V6CoSi7 (P4/mmm)

V6CoSi7 was derived from Ru6CoSi7 (P4/mmm; itself made from RuSi by substitution) by replacing Ru by Ni, then replacing Ni by V.

We optimised the atoms and lattice with plane-wave PBEsol in our DFT code, keeping the symmetry. We then ran r2SCAN (VASP) on the result. For comparison we relaxed it with the hybrid HSE06 (our DFT code) and the machine-learned potential PET-OMat-S.

Computing times, on virtual CPUs of a shared AMD EPYC server
Method | k-points | One run
PBEsol (our DFT code) | 12×12×2 | 47 s on 1 CPU
r2SCAN (VASP) | 12×12×2 | not given
HSE06 (our DFT code) | 11×11×2 | 52 s on 8 CPUs
PET-OMat-S | n/a | under 1 s on 1 CPU
One run is the wall time to compute the 14-atom cell from scratch, at fixed geometry with those k-points, plus any analysis of its bands, orbitals and charges, which differs between methods.

The cell's proportions changed by 37% as it relaxed. A machine-learned potential finds that this structure, once disturbed, distorts and gains at least 102 meV per atom. The properties listed below are for a state with no moment on Co. HSE06 tends to make a metal's bands too wide and its moments too large, so a GGA is often nearer to measurement. The density of states is a broadened average over interpolated bands, and can be 20% or more from the value at the Fermi level itself.

The crystal is tetragonal, P4/mmm (No. 123), with a = 2.594 Å, c = 25.268 Å. Its sites are Si 2h (1/2, 1/2, 0.3539), 2h (1/2, 1/2, 0.2079), 2h (1/2, 1/2, 0.0607), 1d (1/2, 1/2, 1/2); Co 1a (0, 0, 0); V 2g (0, 0, 0.4269), 2g (0, 0, 0.2809), 2g (0, 0, 0.1346).

At 0 K, PBEsol finds it unstable against strain.

Method | Formation energy (eV/atom) | Volume per atom (Å³) | Density of states within 0.4 eV of E_F (states/eV per atom) | Highest phonon at Γ (cm⁻¹)
PBEsol | −0.374 | 12.15 | 0.82 | 411
HSE06 | −0.320 | 12.12 | 0.52 | n/a
PET-OMat-S | −0.286 | 12.52 | n/a | 382
r2SCAN | n/a | n/a | 0.70 | n/a

It has no band gap in PBEsol, and the states at the Fermi level are mainly V d. It has none in HSE06 either.